Relaxed structures from a DFT study of As on In's site in ZnInGaO4 (R3m)

They can include metastable forms and reference structures, such as a clean host or a free molecule. Learned potentials proposed many of the starting structures, and made any amorphous part.

A periodic cell (AsGa9In8O36Zn9, charge +2), relaxed in r2SCAN:
63
Lattice="-4.966 -8.6013 0 4.966 -8.6013 0 -1.6553 -4.7785 8.5883" pbc="T T T"
Zn 0.04 -11.492 0.029
Zn -0.006 -5.732 0.005
O 0.024 -15.247 0.486
O -1.653 -12.428 0.547
O -3.282 -9.575 0.507
O 0.004 -9.558 0.547
O 3.284 -9.601 0.485
O 1.682 -12.441 0.621
O -1.678 -6.681 0.578
O 1.666 -6.697 0.56
O -0.02 -3.809 0.577
O -0.005 -17.198 2.331
Ga 3.337 -9.546 2.449
Ga 0.005 -15.318 2.45
Ga -1.646 -12.42 2.518
O 0.004 -11.47 2.497
Ga 0.002 -9.566 2.518
Ga -3.334 -9.542 2.453
Ga 1.67 -6.697 2.537
O -1.616 -14.354 2.576
O 1.618 -14.356 2.631
Ga 1.653 -12.422 2.567
O -3.306 -11.435 2.587
O 3.311 -11.425 2.628
O -1.681 -8.62 2.587
O 1.691 -8.625 2.578
Ga -1.669 -6.694 2.553
O 0.003 -5.735 2.551
Ga -0.002 -3.808 2.552
O -1.391 -18.001 4.532
O -0.005 -15.601 4.533
O -3.285 -15.305 4.52
O -4.961 -12.401 4.531
O -1.645 -12.418 4.474
O 1.645 -12.416 4.503
O 0.001 -9.57 4.475
O -3.567 -9.408 4.516
O -1.672 -6.705 4.53
As -0.001 -17.204 5.542
In -1.649 -14.34 5.513
In 1.649 -14.343 5.517
In -3.304 -11.458 5.508
In 3.315 -11.457 5.52
In -1.66 -8.609 5.508
In 1.664 -8.602 5.512
In -0.009 -11.465 5.552
In 0.001 -5.736 5.582
O -4.958 -10.21 6.539
O -3.57 -7.803 6.537
O -1.39 -16.398 6.559
O -3.292 -13.365 6.598
O -0.006 -13.427 6.557
O -1.703 -10.483 6.588
O 1.691 -10.482 6.557
O -0.001 -7.669 6.598
O -1.671 -4.768 6.602
Zn -0.005 -13.385 8.539
Zn 1.655 -10.506 8.539
Zn 0.018 -19.075 8.563
Zn 1.629 -16.284 8.563
Zn -3.3 -13.37 8.56
Zn -0.004 -7.661 8.56
Zn -1.652 -4.781 8.567

A periodic cell (AsGa9In8O36Zn9), relaxed in r2SCAN:
63
Lattice="-4.966 -8.6013 0 4.966 -8.6013 0 -1.6553 -4.7785 8.5883" pbc="T T T"
Zn -4.963 -8.602 0.001
O 0.009 -15.279 0.543
O -3.3 -9.565 0.546
O 3.305 -9.568 0.546
O -1.655 -12.424 0.552
O 1.659 -12.422 0.565
O 0.001 -9.559 0.553
O -1.656 -6.691 0.553
O 1.657 -6.695 0.552
O -0.001 -3.823 0.555
O 0.004 -17.201 2.459
Ga 0.004 -15.293 2.519
O -1.652 -14.337 2.506
O 1.66 -14.336 2.517
Ga -1.651 -12.425 2.52
Ga 1.658 -12.423 2.527
O -3.307 -11.467 2.518
O 0.003 -11.47 2.508
O 3.316 -11.465 2.523
Ga -3.313 -9.554 2.517
Ga 0.003 -9.56 2.521
Ga 3.32 -9.554 2.519
O -1.654 -8.604 2.518
O 1.661 -8.605 2.518
Ga -1.654 -6.691 2.525
Ga 1.658 -6.692 2.523
O 0.003 -5.735 2.508
Ga 0.002 -3.822 2.526
O -1.627 -18.146 4.481
O -3.311 -15.292 4.479
O 0 -15.305 4.473
O -4.965 -12.423 4.484
O -1.651 -12.425 4.473
O 1.658 -12.425 4.478
O 0.001 -9.562 4.475
O -3.34 -9.544 4.481
O -1.654 -6.691 4.483
In -1.652 -14.339 5.538
In 1.652 -14.339 5.542
In -3.306 -11.468 5.538
In 0.001 -11.47 5.548
In 3.31 -11.468 5.544
In -1.657 -8.606 5.539
In 1.658 -8.604 5.538
As 0 -17.215 5.571
In -0.001 -5.732 5.554
O -1.634 -16.264 6.602
O -3.308 -13.376 6.606
O -0.002 -13.383 6.604
O -4.96 -10.467 6.596
O -1.658 -10.512 6.606
O 1.658 -10.51 6.604
O -3.331 -7.668 6.599
O -0.001 -7.648 6.605
O -1.66 -4.775 6.614
Zn -1.651 -16.252 8.577
Zn -3.307 -13.382 8.575
Zn 0.002 -13.386 8.573
Zn -4.959 -10.502 8.574
Zn -1.654 -10.515 8.578
Zn 1.658 -10.514 8.577
Zn -3.313 -7.653 8.569
Zn 0.001 -7.65 8.573

A periodic cell (AsGa9In8O36Zn9, charge +1, atomic moments summing to 0.9 μB), relaxed in r2SCAN:
63
Lattice="-4.966 -8.6013 0 4.966 -8.6013 0 -1.6553 -4.7785 8.5883" pbc="T T T"
Zn 0.024 -11.483 0.008
O 0.019 -15.26 0.51
O -1.653 -12.427 0.548
O -3.288 -9.572 0.527
O 0.003 -9.559 0.548
O 3.293 -9.589 0.511
O 1.67 -12.432 0.599
O -1.669 -6.685 0.566
O 1.662 -6.696 0.554
O -0.012 -3.815 0.567
O -0.001 -17.201 2.38
Ga 0.004 -15.311 2.482
O -1.631 -14.346 2.546
Ga -1.648 -12.422 2.519
O 0.003 -11.469 2.504
Ga 0.003 -9.563 2.519
Ga -3.326 -9.548 2.484
Ga 3.331 -9.549 2.482
O 1.678 -8.617 2.549
Ga -1.664 -6.693 2.541
Ga 1.664 -6.695 2.529
O 0.002 -5.734 2.535
Ga 0 -3.813 2.542
O 1.635 -14.347 2.58
Ga 1.655 -12.422 2.553
O -3.305 -11.45 2.558
O 3.312 -11.443 2.583
O -1.668 -8.614 2.557
O -1.484 -18.054 4.51
O -0.005 -15.488 4.508
O -3.296 -15.298 4.501
O -4.963 -12.411 4.512
O -1.648 -12.423 4.476
O 1.653 -12.423 4.495
O 0.002 -9.565 4.476
O -3.481 -9.459 4.505
O -1.665 -6.698 4.511
In -1.651 -14.343 5.526
In 1.651 -14.346 5.53
In -3.309 -11.46 5.521
In -0.003 -11.468 5.548
In 3.317 -11.459 5.53
In -1.662 -8.605 5.522
In 1.664 -8.6 5.525
As -0.002 -17.199 5.552
In 0 -5.734 5.567
O -1.485 -16.345 6.575
O -3.299 -13.369 6.601
O -0.003 -13.408 6.575
O -1.681 -10.496 6.594
O 1.678 -10.494 6.575
O -4.957 -10.311 6.56
O -3.481 -7.752 6.561
O -0.002 -7.66 6.601
O -1.667 -4.771 6.609
Zn -3.303 -13.375 8.567
Zn -0.002 -13.386 8.553
Zn -4.953 -10.485 8.568
Zn -1.657 -10.513 8.585
Zn 1.658 -10.51 8.554
Zn -3.328 -7.671 8.568
Zn -0.001 -7.657 8.566
Zn -1.651 -4.781 8.581

A periodic cell (AsGa25In24O100Zn25, charge +2), relaxed in r2SCAN:
175
Lattice="-8.2766 -4.7785 8.5883 0 9.557 8.5883 -8.2766 4.7785 -8.5883" pbc="T T T"
O -8.28 4.781 -6.215
Ga -9.903 3.841 -6.13
Ga -6.654 3.842 -6.123
Ga -8.277 6.657 -6.13
O -9.666 3.981 -4.038
O -6.889 3.978 -4.042
O -8.281 6.382 -4.038
In -13.242 1.912 -3.058
In -9.928 1.932 -3.053
In -6.629 1.932 -3.051
In -3.31 1.912 -3.057
In -4.987 4.776 -3.051
In -6.637 7.632 -3.054
In -8.277 10.513 -3.058
In -11.568 4.775 -3.047
As -8.28 4.782 -3.018
In -9.919 7.631 -3.047
O -11.543 2.894 -2.006
O -5.011 2.894 -2.005
O -8.278 3.176 -2.029
O -9.667 5.582 -2.021
O -6.888 5.582 -2.028
O -8.277 8.551 -2.006
Zn -9.936 0.007 0.011
Zn -6.62 0.006 0.009
Zn -11.593 2.865 -0.011
Zn -8.278 2.908 0.014
Zn -4.963 2.866 -0.006
Zn -13.242 5.732 0.009
Zn -9.9 5.716 0.031
Zn -6.657 5.716 0.015
Zn -3.315 5.731 0.009
Zn -11.584 8.603 0.009
Zn -8.277 8.608 -0.011
Zn -4.973 8.602 0.011
O -9.921 1.938 0.54
O -6.635 1.936 0.546
O -11.567 4.777 0.545
O -4.993 4.779 0.546
O -9.92 7.629 0.545
O -6.638 7.624 0.54
O -13.256 1.908 0.577
O -3.301 1.906 0.574
O -8.274 4.778 0.611
O -8.279 10.527 0.577
Ga -11.599 -0.953 2.53
Ga -8.277 -0.95 2.529
Ga -4.955 -0.954 2.53
O -9.943 0.008 2.507
O -6.61 0.007 2.511
Ga -13.264 1.901 2.543
Ga -9.937 1.915 2.533
Ga -6.618 1.915 2.537
Ga -3.291 1.901 2.541
O -11.61 2.854 2.523
O -8.279 2.862 2.533
O -4.943 2.855 2.52
Ga -14.902 4.768 2.531
Ga -11.588 4.774 2.537
Ga -4.967 4.775 2.537
Ga -1.651 4.769 2.529
O -13.243 5.722 2.51
O -9.937 5.738 2.526
O -6.618 5.739 2.533
O -3.311 5.722 2.511
Ga -13.239 7.644 2.53
Ga -9.928 7.649 2.537
Ga -6.626 7.649 2.534
Ga -3.315 7.644 2.529
O -11.576 8.608 2.51
O -8.276 8.628 2.524
O -4.978 8.608 2.507
Ga -11.58 10.523 2.531
Ga -8.277 10.537 2.543
Ga -4.973 10.522 2.53
O -13.292 -0.019 2.596
O -3.262 -0.019 2.591
O -14.942 2.835 2.603
O -1.614 2.835 2.59
Ga -8.277 4.78 2.575
O -9.925 11.523 2.603
O -6.629 11.521 2.596
O -11.612 -0.95 4.481
O -8.278 -0.944 4.477
O -4.942 -0.949 4.48
O -13.278 1.892 4.523
O -9.946 1.913 4.493
O -6.61 1.914 4.494
O -3.278 1.893 4.522
O -14.907 4.758 4.482
O -11.593 4.77 4.494
O -8.28 4.781 4.509
O -4.963 4.768 4.494
O -1.649 4.755 4.48
O -13.235 7.642 4.48
O -3.321 7.642 4.477
O -9.927 7.655 4.494
O -6.63 7.657 4.493
O -11.574 10.532 4.482
O -4.983 10.532 4.481
O -8.278 10.554 4.523
In -8.281 -2.867 5.526
In -14.9 8.603 5.529
In -1.657 8.606 5.526
In -9.939 0.006 5.554
In -6.617 0.008 5.55
In -11.59 2.868 5.582
In -8.278 2.866 5.573
In -4.97 2.869 5.583
In -13.244 5.727 5.554
In -9.936 5.737 5.577
In -6.62 5.736 5.574
In -3.316 5.727 5.551
In -11.581 8.607 5.554
In -8.279 8.603 5.582
In -4.975 8.605 5.554
O -9.945 -1.908 6.593
O -6.611 -1.908 6.59
O -11.632 0.943 6.623
O -8.278 0.946 6.626
O -4.925 0.944 6.623
O -13.278 3.793 6.624
O -9.938 3.821 6.631
O -6.621 3.823 6.632
O -3.279 3.794 6.623
O -14.905 6.681 6.594
O -11.6 6.698 6.627
O -8.278 6.696 6.632
O -4.958 6.696 6.626
O -1.652 6.68 6.59
O -13.238 9.568 6.594
O -9.924 9.603 6.624
O -6.632 9.602 6.623
O -3.32 9.567 6.593
Zn -9.937 -1.911 8.549
Zn -6.616 -1.911 8.546
Zn -1.653 6.686 8.546
Zn -3.313 9.562 8.549
Zn -8.277 0.943 8.597
Zn -9.933 3.824 8.601
Zn -6.623 3.824 8.6
Zn -14.902 6.688 8.551
Zn -11.601 6.698 8.598
Zn -8.278 6.691 8.601
Zn -4.955 6.698 8.597
Zn -13.243 9.563 8.551
O -8.276 -2.851 9.1
O -9.943 5.741 9.149
O -14.887 8.596 9.105
O -1.669 8.593 9.1
O -9.941 -0.025 9.159
O -6.615 -0.028 9.161
O -11.597 2.863 9.151
O -8.278 2.856 9.151
O -4.959 2.864 9.152
O -13.272 5.742 9.16
O -6.612 5.742 9.151
O -3.283 5.743 9.161
O -11.608 8.624 9.16
O -8.278 8.613 9.151
O -4.948 8.623 9.159
O -8.276 0.947 11.1
Ga -8.277 2.867 11.113
O -9.936 3.821 11.097
O -6.617 3.821 11.098
Ga -9.933 5.735 11.112
Ga -6.62 5.735 11.113
O -11.595 6.695 11.097
O -8.276 6.695 11.097
O -4.958 6.695 11.1
O -8.279 2.862 13.058
O -9.939 5.739 13.055
O -6.618 5.739 13.058
O -8.278 4.78 15.172
Zn -8.277 4.779 17.123

A periodic cell (AsGa25In24O100Zn25), relaxed in r2SCAN:
175
Lattice="-8.2766 -4.7785 8.5883 0 9.557 8.5883 -8.2766 4.7785 -8.5883" pbc="T T T"
Ga -9.926 3.825 -6.068
Ga -6.627 3.825 -6.068
O -8.276 4.778 -6.111
Ga -8.276 6.687 -6.066
O -9.908 3.831 -4.107
O -6.643 3.832 -4.107
O -8.274 6.682 -4.115
In -13.244 1.911 -3.046
In -9.934 1.913 -3.048
In -6.62 1.913 -3.047
In -3.307 1.911 -3.044
In -11.582 4.779 -3.045
As -8.274 4.767 -3.013
In -4.968 4.781 -3.045
In -9.925 7.641 -3.048
In -6.624 7.642 -3.049
In -8.276 10.512 -3.046
O -11.584 2.867 -1.986
O -8.278 2.908 -1.993
O -4.968 2.868 -1.987
O -9.911 5.718 -1.986
O -6.641 5.72 -1.986
O -8.275 8.6 -1.983
Zn -11.586 2.869 -0.016
Zn -8.275 2.875 -0.014
Zn -4.966 2.868 -0.016
Zn -9.929 5.734 -0.014
Zn -6.623 5.734 -0.014
Zn -8.276 8.602 -0.015
O -13.24 1.911 0.548
O -3.311 1.911 0.549
O -8.276 10.514 0.549
O -9.929 1.914 0.551
O -6.623 1.914 0.552
O -11.585 4.779 0.554
O -8.275 4.781 0.559
O -4.966 4.779 0.555
O -9.931 7.646 0.555
O -6.621 7.646 0.555
Ga -11.587 -0.957 2.525
Ga -8.276 -0.956 2.527
Ga -4.965 -0.957 2.525
O -13.245 -0.002 2.51
O -9.931 0 2.504
O -6.62 0 2.504
O -3.307 -0.002 2.511
Ga -13.241 1.912 2.518
Ga -9.93 1.912 2.525
Ga -6.621 1.912 2.526
Ga -3.311 1.911 2.52
O -14.896 2.866 2.505
O -11.586 2.866 2.503
O -8.276 2.867 2.506
O -4.965 2.866 2.504
O -1.656 2.865 2.506
Ga -14.897 4.778 2.524
Ga -11.587 4.778 2.526
Ga -8.275 4.779 2.525
Ga -4.966 4.778 2.527
Ga -1.655 4.778 2.525
O -13.241 5.734 2.504
O -9.932 5.734 2.506
O -6.619 5.734 2.509
O -3.311 5.733 2.505
Ga -13.242 7.645 2.527
Ga -9.932 7.645 2.527
Ga -6.621 7.644 2.527
Ga -3.31 7.645 2.527
O -11.586 8.6 2.505
O -8.275 8.601 2.507
O -4.966 8.601 2.505
Ga -11.587 10.511 2.524
Ga -8.276 10.512 2.519
Ga -4.965 10.512 2.524
O -9.93 11.469 2.509
O -6.621 11.469 2.51
O -11.591 -0.955 4.476
O -8.275 -0.956 4.477
O -4.96 -0.955 4.476
O -13.246 1.909 4.472
O -9.933 1.912 4.477
O -6.618 1.912 4.477
O -3.305 1.908 4.473
O -14.897 4.777 4.475
O -11.588 4.777 4.477
O -8.276 4.779 4.475
O -4.963 4.776 4.479
O -1.654 4.776 4.475
O -13.243 7.646 4.477
O -9.931 7.648 4.478
O -6.621 7.648 4.479
O -3.309 7.646 4.478
O -11.585 10.514 4.475
O -8.276 10.519 4.475
O -4.967 10.515 4.475
In -8.276 -2.869 5.545
In -9.931 0.002 5.546
In -6.619 0.001 5.546
In -11.589 2.866 5.547
In -8.276 2.867 5.545
In -4.962 2.866 5.547
In -13.243 5.733 5.545
In -9.932 5.734 5.545
In -6.62 5.734 5.545
In -3.308 5.732 5.546
In -14.9 8.602 5.545
In -11.587 8.601 5.545
In -8.276 8.602 5.547
In -4.965 8.601 5.547
In -1.652 8.602 5.545
O -9.931 -1.911 6.605
O -6.619 -1.911 6.604
O -11.59 0.955 6.608
O -8.276 0.957 6.608
O -4.961 0.954 6.608
O -13.247 3.82 6.607
O -9.933 3.823 6.609
O -6.619 3.822 6.609
O -3.304 3.819 6.607
O -14.898 6.69 6.605
O -11.588 6.691 6.608
O -8.276 6.691 6.609
O -4.965 6.69 6.609
O -1.653 6.69 6.605
O -13.242 9.558 6.604
O -9.931 9.564 6.607
O -6.622 9.564 6.607
O -3.31 9.558 6.605
Zn -9.932 -1.91 8.574
Zn -6.62 -1.909 8.574
Zn -11.587 0.957 8.577
Zn -8.276 0.957 8.577
Zn -4.964 0.957 8.576
Zn -13.242 3.823 8.576
Zn -9.93 3.823 8.576
Zn -6.621 3.823 8.577
Zn -3.31 3.823 8.575
Zn -14.897 6.689 8.573
Zn -11.586 6.69 8.577
Zn -8.275 6.689 8.577
Zn -4.965 6.69 8.577
Zn -1.655 6.689 8.572
Zn -13.242 9.557 8.573
Zn -9.93 9.557 8.577
Zn -6.62 9.558 8.576
Zn -3.311 9.556 8.574
O -8.276 -2.859 9.137
O -9.932 0.001 9.143
O -6.62 0.002 9.142
O -11.586 2.868 9.144
O -8.276 2.868 9.144
O -4.966 2.869 9.144
O -13.243 5.735 9.143
O -9.931 5.734 9.144
O -6.62 5.734 9.144
O -3.309 5.734 9.143
O -14.892 8.598 9.137
O -11.587 8.602 9.143
O -8.275 8.601 9.143
O -4.966 8.602 9.143
O -1.66 8.598 9.137
O -8.275 0.954 11.091
Ga -8.276 2.866 11.114
O -9.931 3.822 11.092
O -6.62 3.822 11.093
Ga -9.931 5.733 11.114
Ga -6.621 5.733 11.114
O -11.586 6.689 11.092
O -8.276 6.689 11.092
O -4.965 6.689 11.092
O -8.276 2.866 13.064
O -9.931 5.734 13.064
O -6.62 5.734 13.063
O -8.276 4.779 15.202
Zn -8.276 4.779 17.171

A periodic cell (AsGa9In8O36Zn9, charge +2), relaxed in HSE06:
63
Lattice="-4.966 -8.6013 0 4.966 -8.6013 0 -1.6553 -4.7785 8.5883" pbc="T T T"
Zn 0.04 -11.492 0.03
Zn -0.009 -5.729 0.001
O 0.022 -15.25 0.489
O -3.287 -9.571 0.518
O 3.286 -9.597 0.489
O -1.652 -12.427 0.555
O 1.68 -12.439 0.626
O 0.004 -9.559 0.555
O -1.679 -6.68 0.577
O 1.662 -6.695 0.562
O -0.021 -3.808 0.576
O -0.006 -17.199 2.341
Ga 0.004 -15.32 2.448
Ga 3.338 -9.546 2.448
Ga -1.646 -12.422 2.52
O 0.003 -11.47 2.507
Ga 0.003 -9.566 2.521
Ga -3.337 -9.542 2.459
Ga -1.668 -6.697 2.548
Ga 1.673 -6.699 2.536
Ga 0 -3.807 2.547
O -1.615 -14.357 2.583
O 1.619 -14.361 2.625
Ga 1.655 -12.423 2.562
O -3.306 -11.434 2.591
O 3.316 -11.424 2.624
O -1.682 -8.622 2.591
O 1.694 -8.625 2.584
O 0.005 -5.736 2.563
O -1.386 -17.998 4.545
O -0.005 -15.604 4.544
O -3.28 -15.308 4.525
O -4.96 -12.398 4.531
O -1.649 -12.423 4.477
O 1.653 -12.422 4.497
O 0.002 -9.563 4.477
O -3.574 -9.405 4.532
O -1.674 -6.707 4.531
As -0.003 -17.2 5.543
In -1.644 -14.347 5.516
In 1.645 -14.349 5.516
In -3.307 -11.452 5.508
In -0.005 -11.465 5.535
In 3.318 -11.452 5.516
In -1.667 -8.612 5.508
In 1.671 -8.605 5.515
In 0.003 -5.735 5.583
O -0.004 -13.422 6.545
O 1.69 -10.486 6.545
O -4.959 -10.202 6.528
O -3.576 -7.805 6.527
O -1.386 -16.401 6.55
O -3.29 -13.364 6.59
O -1.697 -10.488 6.57
O -0.002 -7.669 6.59
O -1.672 -4.767 6.587
Zn -0.008 -13.385 8.54
Zn 1.655 -10.504 8.54
Zn 0.014 -19.069 8.56
Zn 1.623 -16.282 8.56
Zn -3.302 -13.372 8.563
Zn -0.002 -7.658 8.563
Zn -1.654 -4.78 8.563

A periodic cell (AsGa9In8O36Zn9), relaxed in HSE06:
63
Lattice="-4.966 -8.6013 0 4.966 -8.6013 0 -1.6553 -4.7785 8.5883" pbc="T T T"
O 0.004 -15.28 0.551
O -1.656 -12.423 0.556
O 1.658 -12.423 0.566
O -3.304 -9.561 0.553
O -0.001 -9.557 0.557
O 3.304 -9.563 0.553
O -1.658 -6.69 0.554
O 1.655 -6.693 0.555
O -0.001 -3.822 0.558
O 0.003 -17.201 2.474
Ga 0.005 -15.291 2.522
O -1.653 -14.338 2.512
O 1.663 -14.337 2.519
Ga -1.652 -12.425 2.521
Ga 1.661 -12.425 2.527
O -3.307 -11.468 2.523
O 0.004 -11.471 2.514
O 3.318 -11.468 2.527
Ga -3.312 -9.556 2.52
Ga 0.004 -9.56 2.522
Ga 3.318 -9.558 2.522
O -1.653 -8.604 2.522
O 1.662 -8.604 2.523
Ga -1.652 -6.691 2.522
Ga 1.658 -6.692 2.522
O 0.004 -5.736 2.514
Ga 0.003 -3.824 2.525
O -1.635 -18.153 4.482
O -3.308 -15.292 4.478
O 0.001 -15.292 4.472
O -4.964 -12.426 4.483
O -1.65 -12.427 4.474
O 1.658 -12.427 4.478
O -3.33 -9.551 4.482
O 0.003 -9.561 4.476
O -1.653 -6.692 4.479
In -1.649 -14.342 5.541
In 1.654 -14.342 5.543
In -3.305 -11.47 5.539
In 0.002 -11.47 5.549
In 3.309 -11.47 5.544
In -1.655 -8.603 5.542
In 1.659 -8.602 5.542
As 0.003 -17.218 5.571
In -0.001 -5.737 5.554
O -1.637 -16.262 6.594
O -3.308 -13.377 6.594
O 0 -13.382 6.595
O -4.961 -10.472 6.586
O -1.658 -10.511 6.595
O 1.658 -10.51 6.594
O -3.327 -7.665 6.593
O 0 -7.649 6.596
O -1.659 -4.774 6.6
Zn 0.002 -19.105 8.572
Zn -1.653 -16.249 8.575
Zn -3.31 -13.381 8.57
Zn -0.001 -13.382 8.571
Zn 3.31 -13.378 8.585
Zn -1.656 -10.513 8.574
Zn 1.655 -10.512 8.574
Zn -3.314 -7.649 8.57
Zn -0.001 -7.647 8.571

A periodic cell (AsGa9In8O36Zn9, charge +1, net moment 1 μB), relaxed in HSE06:
63
Lattice="-4.966 -8.6013 0 4.966 -8.6013 0 -1.6553 -4.7785 8.5883" pbc="T T T"
Zn 0.023 -11.482 0.009
O 0.012 -15.264 0.52
O -3.293 -9.568 0.534
O 3.293 -9.582 0.52
O -1.654 -12.426 0.555
O 1.67 -12.433 0.598
O 0.002 -9.558 0.555
O -1.669 -6.684 0.567
O 1.659 -6.692 0.559
O -0.012 -3.814 0.567
O -0.001 -17.201 2.396
Ga 0.004 -15.31 2.487
Ga -1.648 -12.424 2.521
Ga 1.657 -12.425 2.544
O 0.003 -11.47 2.511
Ga 0.004 -9.563 2.521
Ga 3.329 -9.551 2.486
Ga -3.324 -9.549 2.488
Ga -1.66 -6.694 2.536
Ga 1.666 -6.696 2.53
O 0.005 -5.736 2.54
Ga 0.002 -3.816 2.536
O 1.639 -14.351 2.577
O -1.632 -14.348 2.552
O -3.306 -11.452 2.558
O 3.316 -11.446 2.577
O -1.666 -8.613 2.558
O 1.678 -8.615 2.554
O -1.498 -18.064 4.513
O -0.004 -15.472 4.513
O -3.294 -15.3 4.504
O -4.963 -12.411 4.508
O -1.649 -12.425 4.476
O 1.655 -12.424 4.487
O 0.003 -9.562 4.477
O -3.464 -9.469 4.507
O -1.665 -6.698 4.508
In -1.649 -14.343 5.527
In 1.65 -14.344 5.529
In -3.307 -11.46 5.521
In -0.002 -11.467 5.54
In 3.316 -11.46 5.529
In -1.661 -8.607 5.522
In 1.665 -8.602 5.527
As -0.001 -17.202 5.557
In 0.001 -5.734 5.567
O -1.503 -16.334 6.57
O -3.299 -13.37 6.594
O -0.002 -13.402 6.568
O -1.677 -10.499 6.581
O 1.675 -10.498 6.568
O -4.959 -10.335 6.556
O -3.461 -7.739 6.555
O -0.001 -7.658 6.594
O -1.666 -4.771 6.596
Zn 0.007 -19.088 8.567
Zn 1.636 -16.267 8.566
Zn -3.305 -13.376 8.568
Zn -0.005 -13.383 8.555
Zn -1.661 -10.51 8.58
Zn 1.655 -10.508 8.556
Zn -0.001 -7.653 8.567
Zn -1.655 -4.779 8.578

A periodic cell (AsGa9In8O36Zn9, charge +2), relaxed in DD-RSH-CAM:
63
Lattice="-4.966 -8.6013 0 4.966 -8.6013 0 -1.6553 -4.7785 8.5883" pbc="T T T"
Zn 0.044 -11.494 0.04
Zn -0.01 -5.729 0.005
O 0.021 -15.252 0.502
O -3.288 -9.57 0.53
O 3.286 -9.595 0.502
O -1.651 -12.429 0.568
O 1.68 -12.438 0.642
O 0.006 -9.559 0.568
O -1.678 -6.679 0.588
O 1.663 -6.694 0.572
O -0.021 -3.809 0.588
O -0.006 -17.199 2.344
Ga 0.004 -15.325 2.453
Ga -1.646 -12.422 2.524
O 0.003 -11.47 2.512
Ga 0.003 -9.566 2.525
Ga -3.341 -9.539 2.463
Ga 3.342 -9.543 2.452
Ga 1.674 -6.7 2.539
O -1.614 -14.359 2.58
O 1.618 -14.363 2.621
Ga 1.655 -12.423 2.567
O -3.307 -11.432 2.586
O 3.317 -11.421 2.619
O -1.684 -8.622 2.586
O 1.696 -8.625 2.581
Ga -1.669 -6.698 2.552
O 0.005 -5.737 2.566
Ga 0 -3.806 2.552
O -3.276 -15.31 4.527
O -4.96 -12.394 4.533
O -1.652 -12.424 4.475
O 1.655 -12.423 4.495
O 0.002 -9.561 4.475
O -3.585 -9.399 4.538
O -1.679 -6.71 4.533
O -1.376 -17.991 4.551
O -0.005 -15.618 4.552
As -0.002 -17.203 5.537
In 1.646 -14.351 5.508
In -1.645 -14.347 5.507
In -3.307 -11.451 5.501
In -0.006 -11.465 5.519
In 3.32 -11.451 5.508
In -1.668 -8.611 5.501
In 1.672 -8.603 5.506
In 0.003 -5.736 5.574
O -1.37 -16.41 6.534
O -0.003 -13.424 6.528
O 1.691 -10.486 6.527
O -4.959 -10.186 6.516
O -3.592 -7.813 6.514
O -3.292 -13.366 6.58
O -1.698 -10.486 6.551
O -0.001 -7.668 6.58
O -1.671 -4.768 6.576
Zn -0.007 -13.386 8.541
Zn 1.657 -10.504 8.541
Zn 0.012 -19.065 8.568
Zn 1.618 -16.282 8.568
Zn -3.302 -13.374 8.568
Zn -0.001 -7.656 8.568
Zn -1.654 -4.78 8.568

A periodic cell (AsGa9In8O36Zn9), relaxed in DD-RSH-CAM:
63
Lattice="-4.966 -8.6013 0 4.966 -8.6013 0 -1.6553 -4.7785 8.5883" pbc="T T T"
Zn 0 -17.201 0.002
O 0.004 -15.28 0.562
O -1.656 -12.423 0.568
O 1.659 -12.423 0.576
O -3.304 -9.561 0.565
O 0 -9.557 0.569
O 3.304 -9.563 0.565
O -1.657 -6.69 0.565
O 1.655 -6.692 0.566
O -0.001 -3.822 0.569
O 0.003 -17.202 2.476
Ga 0.005 -15.291 2.527
O -1.653 -14.337 2.51
O 1.663 -14.337 2.517
Ga -1.652 -12.425 2.526
Ga 1.66 -12.425 2.53
O -3.308 -11.469 2.522
O 0.004 -11.471 2.513
O 3.318 -11.469 2.526
Ga -3.312 -9.556 2.526
Ga 0.003 -9.56 2.527
Ga 3.318 -9.558 2.527
O -1.653 -8.604 2.521
O 1.662 -8.604 2.522
Ga -1.652 -6.691 2.527
Ga 1.658 -6.692 2.526
O 0.004 -5.736 2.513
Ga 0.003 -3.824 2.529
O -1.639 -18.155 4.484
O -3.307 -15.292 4.477
O 0.001 -15.287 4.473
O -4.964 -12.426 4.483
O -1.65 -12.427 4.474
O 1.658 -12.427 4.477
O -3.326 -9.553 4.484
O 0.003 -9.561 4.476
O -1.653 -6.691 4.478
In -1.651 -14.341 5.533
In 1.655 -14.34 5.534
In -3.304 -11.473 5.53
In 0.002 -11.471 5.539
In 3.308 -11.472 5.534
In -1.653 -8.601 5.533
In 1.656 -8.6 5.534
In 0 -5.738 5.545
As 0.003 -17.221 5.565
O -1.639 -16.261 6.584
O -3.309 -13.378 6.584
O 0 -13.382 6.585
O -4.961 -10.472 6.574
O -1.658 -10.511 6.583
O 1.657 -10.511 6.583
O -3.326 -7.665 6.582
O 0 -7.648 6.587
O -1.658 -4.775 6.59
Zn 0.002 -19.106 8.576
Zn -1.653 -16.249 8.58
Zn -3.31 -13.381 8.574
Zn -0.001 -13.382 8.575
Zn -1.656 -10.513 8.578
Zn 1.655 -10.511 8.577
Zn -3.313 -7.648 8.574
Zn 0 -7.646 8.576
